Computed properties of Mg2Zn3CdO6 (P1)

This crystal was built from MgZn2O3 (Cc) by replacing 25% of the Zn by Cd in an ordered pattern.

Method
Structure relaxed by r2SCAN in our DFT code. Also run on that structure: the hybrid HSE06 (our DFT code). Relaxed separately: PBEsol (our DFT code).

Computing times, on virtual CPUs of a shared AMD EPYC server
Method | k-points | One run
r2SCAN (our DFT code) | 6×6×5 | 3.3 min on 1 CPU
PBEsol (our DFT code) | 6×6×5 | 1.9 min on 1 CPU
HSE06 (our DFT code) | 3×3×3 | 66 s on 1 CPU
DD-r2SCANH (VASP) | 3×3×3 | not given
One run is the wall time to compute the 12-atom cell from scratch, at fixed geometry with those k-points, plus any analysis of its bands, orbitals and charges, which differs between methods. One run of DD-r2SCANH (VASP) leaves out the run for its permittivity.

Structure
The crystal is triclinic (P1). Its primitive cell in fractional coordinates:
a, b, c = 5.679, 5.681, 5.682 Å; α, β, γ = 99.55°, 99.73°, 120.09°
O 0.5398 0.7105 0.8718
O 0.7048 0.569 0.365
O 0.3452 0.8459 0.3643
O 0.8774 0.3769 0.9027
O 0.2054 0.0374 0.8696
O 0.0659 0.1998 0.365
Mg 0.9201 0.0788 0.0001
Mg 0.0858 0.9154 0.4998
Cd 0.7515 0.2518 0.4948
Zn 0.2475 0.7476 0.9972
Zn 0.5746 0.4167 0.997
Zn 0.4136 0.5819 0.499

Properties
Band gap (eV): r2SCAN gives 1.67, HSE06 gives 2.82, PBEsol gives 1.12
Formation energy (eV/atom): r2SCAN gives −1.943, PBEsol gives −1.770
Volume per atom (Å³): r2SCAN gives 12.45, PBEsol gives 12.44
Mean static permittivity: r2SCAN gives 8.0
Bulk modulus (GPa): PBEsol gives 127
Harmonic-mean electron mass (m_e): r2SCAN gives 0.252, PBEsol gives 0.203

In r2SCAN the gap is direct; the valence edge is mainly O p. The hybrid DD-r2SCANH in the program VASP disagrees on the band gap, giving 3.87 eV. r2SCAN+D4 in our DFT code has no result, as its dispersion term jumps near this geometry.

Stability
At 0 K, r2SCAN finds no imaginary vibration at the zone centre. Its r2SCAN energy of mixing from MgZn2O3 and MgCd2O3 in the Cc structure is +11 meV/atom.